Relaxed structures: Ga4Al2AsSb5

In Ga4Al2AsSb5, a fraction x of the As atoms was replaced by P. Every composition used one cell of 24 atoms with 2 of these sites, and the atoms and the lattice relaxed.

Ga4Al2AsSb5 (Cm), relaxed in r2SCAN:
{"group": "Cm", "cell": {"a": 7.442, "b": 4.3, "c": 21.043, "beta": 90.03}, "sites": [["Al", "2a", 0, 0, 0.4992], ["Al", "2a", 0.3334, 0, 0.3282], ["As", "2a", 0.1666, 0.5, 0.0413], ["Ga", "2a", 0.1667, 0.5, 0.1582], ["Ga", "2a", 0.1667, 0.5, 0.6691], ["Ga", "2a", 0.3334, 0, 0.8379], ["Ga", "2a", 0.5, 0.5, 0.0071], ["Sb", "2a", 0.1667, 0.5, 0.5429], ["Sb", "2a", 0.3333, 0, 0.2014], ["Sb", "2a", 0.3333, 0, 0.7119], ["Sb", "2a", 0.5, 0.5, 0.3723], ["Sb", "2a", 0.5, 0.5, 0.8806]]}

Ga4Al2AsSb5 (Cm), relaxed in PBEsol:
{"group": "Cm", "cell": {"a": 7.416, "b": 4.286, "c": 20.98, "beta": 90.04}, "sites": [["Al", "2a", 0, 0, 0.4992], ["Al", "2a", 0.3334, 0, 0.328], ["As", "2a", 0.1666, 0.5, 0.041], ["Ga", "2a", 0, 0, 0.0074], ["Ga", "2a", 0.1667, 0.5, 0.6692], ["Ga", "2a", 0.1667, 0.5, 0.158], ["Ga", "2a", 0.3334, 0, 0.838], ["Sb", "2a", 0.1667, 0.5, 0.5431], ["Sb", "2a", 0.3333, 0, 0.7121], ["Sb", "2a", 0.3333, 0, 0.2012], ["Sb", "2a", 0.5, 0.5, 0.8808], ["Sb", "2a", 0.5, 0.5, 0.3722]]}

Ga8Al4AsPSb10 (Cm), relaxed in PBEsol:
{"group": "Cm", "cell": {"a": 42.492, "b": 4.274, "c": 7.395, "beta": 99.98}, "sites": [["Al", "2a", 0.1633, 0.5, 0.3313], ["Al", "2a", 0.1636, 0, 0.8287], ["Al", "2a", 0.249, 0, 0.2491], ["Al", "2a", 0.2498, 0.5, 0.7497], ["As", "2a", 0.0204, 0.5, 0.8542], ["Ga", "2a", 0.0045, 0, 0.0124], ["Ga", "2a", 0.0046, 0.5, 0.4969], ["Ga", "2a", 0.0772, 0, 0.41], ["Ga", "2a", 0.0789, 0.5, 0.9126], ["Ga", "2a", 0.3346, 0.5, 0.1691], ["Ga", "2a", 0.3349, 0, 0.6672], ["Ga", "2a", 0.4189, 0, 0.0851], ["Ga", "2a", 0.4201, 0.5, 0.5872], ["P", "2a", 0.0206, 0, 0.3536], ["Sb", "2a", 0.0997, 0.5, 0.2683], ["Sb", "2a", 0.1001, 0, 0.7648], ["Sb", "2a", 0.1854, 0, 0.1853], ["Sb", "2a", 0.1862, 0.5, 0.6862], ["Sb", "2a", 0.2715, 0.5, 0.1058], ["Sb", "2a", 0.2718, 0, 0.6041], ["Sb", "2a", 0.3559, 0, 0.0227], ["Sb", "2a", 0.3569, 0.5, 0.5236], ["Sb", "2a", 0.441, 0.5, 0.9431], ["Sb", "2a", 0.4412, 0, 0.4391]]}

Ga4Al2PSb5 (Cm), relaxed in r2SCAN:
{"group": "Cm", "cell": {"a": 7.401, "b": 4.276, "c": 20.938, "beta": 90.03}, "sites": [["Al", "2a", 0, 0, 0.4985], ["Al", "2a", 0.3334, 0, 0.3261], ["Ga", "2a", 0.1667, 0.5, 0.6697], ["Ga", "2a", 0.1667, 0.5, 0.1546], ["Ga", "2a", 0.3334, 0, 0.8398], ["Ga", "2a", 0.5, 0.5, 0.0103], ["P", "2a", 0.1666, 0.5, 0.0417], ["Sb", "2a", 0, 0, 0.8831], ["Sb", "2a", 0, 0, 0.371], ["Sb", "2a", 0.1667, 0.5, 0.5431], ["Sb", "2a", 0.3333, 0, 0.7133], ["Sb", "2a", 0.3333, 0, 0.1988]]}

Ga4Al2PSb5 (Cm), relaxed in PBEsol:
{"group": "Cm", "cell": {"a": 7.374, "b": 4.261, "c": 20.875, "beta": 90.04}, "sites": [["Al", "2a", 0, 0, 0.4984], ["Al", "2a", 0.3334, 0, 0.3257], ["Ga", "2a", 0.1666, 0.5, 0.6698], ["Ga", "2a", 0.1667, 0.5, 0.1542], ["Ga", "2a", 0.3334, 0, 0.84], ["Ga", "2a", 0.5, 0.5, 0.0107], ["P", "2a", 0.1667, 0.5, 0.0412], ["Sb", "2a", 0.0001, 0, 0.371], ["Sb", "2a", 0.1667, 0.5, 0.5433], ["Sb", "2a", 0.3333, 0, 0.7136], ["Sb", "2a", 0.3333, 0, 0.1985], ["Sb", "2a", 0.5, 0.5, 0.8835]]}
